Relaxed structures: LaIrIn2

In LaIrIn2, a fraction x of the Ir atoms was replaced by Pd. Every composition used one cell of 8 atoms with 2 of these sites, and the atoms and the lattice relaxed.

LaIrIn2 (Cmcm), relaxed in SOGGA (VASP):
{"group": "Cmcm", "cell": {"a": 4.391, "b": 10.147, "c": 8.043}, "sites": [["In", "8f", 0, 0.3528, 0.5511], ["Ir", "4c", 0, 0.2148, 0.25], ["La", "4c", 0, 0.0664, 0.75]]}

LaIrIn2 (Cmcm), relaxed in OFR2 (VASP):
{"group": "Cmcm", "cell": {"a": 4.394, "b": 10.175, "c": 8.166}, "sites": [["In", "8f", 0, 0.3517, 0.5504], ["Ir", "4c", 0, 0.2155, 0.25], ["La", "4c", 0, 0.0652, 0.75]]}

LaIrIn2 (Cmcm), relaxed in HSE06 (our DFT code):
{"group": "Cmcm", "cell": {"a": 4.444, "b": 10.23, "c": 8.184}, "sites": [["In", "8f", 0, 0.3497, 0.5513], ["Ir", "4c", 0, 0.2159, 0.25], ["La", "4c", 0, 0.0638, 0.75]]}

LaIrIn2 (Cmcm), relaxed in optB88-vdW (SIESTA):
{"group": "Cmcm", "cell": {"a": 4.4, "b": 10.352, "c": 8.339}, "sites": [["In", "8f", 0, 0.3535, 0.5503], ["Ir", "4c", 0, 0.2198, 0.25], ["La", "4c", 0, 0.0668, 0.75]]}

La2PdIrIn4 (Amm2), relaxed in PBEsol (our DFT code):
{"group": "Amm2", "cell": {"a": 7.771, "b": 4.515, "c": 10.403}, "sites": [["In", "4c", 0.1979, 0, 0.6441], ["In", "4c", 0.3005, 0, 0.3569], ["Ir", "2a", 0, 0, 0.209], ["La", "2a", 0, 0, 0.9301], ["La", "2b", 0.5, 0, 0.0708], ["Pd", "2b", 0.5, 0, 0.788]]}

La2PdIrIn4 (Amm2), relaxed in SOGGA (VASP):
{"group": "Amm2", "cell": {"a": 7.723, "b": 4.507, "c": 10.361}, "sites": [["In", "4c", 0.1978, 0, 0.6439], ["In", "4c", 0.3008, 0, 0.3571], ["Ir", "2a", 0, 0, 0.2089], ["La", "2a", 0, 0, 0.9297], ["La", "2b", 0.5, 0, 0.0711], ["Pd", "2b", 0.5, 0, 0.7883]]}

La2PdIrIn4 (Amm2), relaxed in HSE06 (our DFT code):
{"group": "Amm2", "cell": {"a": 7.829, "b": 4.574, "c": 10.502}, "sites": [["In", "4c", 0.1962, 0, 0.6463], ["In", "4c", 0.2998, 0, 0.3547], ["Ir", "2a", 0, 0, 0.2093], ["La", "2a", 0, 0, 0.9319], ["La", "2b", 0.5, 0, 0.0692], ["Pd", "2b", 0.5, 0, 0.7874]]}

La2PdIrIn4 (Amm2), relaxed in optB88-vdW (SIESTA):
{"group": "Amm2", "cell": {"a": 7.957, "b": 4.553, "c": 10.597}, "sites": [["In", "4c", 0.198, 0, 0.6433], ["In", "4c", 0.299, 0, 0.3579], ["Ir", "2a", 0, 0, 0.2117], ["La", "2a", 0, 0, 0.9294], ["La", "2b", 0.5, 0, 0.0706], ["Pd", "2b", 0.5, 0, 0.786]]}

LaPdIn2 (Cmcm), relaxed in SOGGA (VASP):
{"group": "Cmcm", "cell": {"a": 4.623, "b": 10.571, "c": 7.445}, "sites": [["In", "8f", 0, 0.361, 0.551], ["La", "4c", 0, 0.0765, 0.75], ["Pd", "4c", 0, 0.2058, 0.25]]}

LaPdIn2 (Cmcm), relaxed in HSE06 (our DFT code):
{"group": "Cmcm", "cell": {"a": 4.698, "b": 10.793, "c": 7.514}, "sites": [["In", "8f", 0, 0.3598, 0.551], ["La", "4c", 0, 0.0759, 0.75], ["Pd", "4c", 0, 0.2055, 0.25]]}
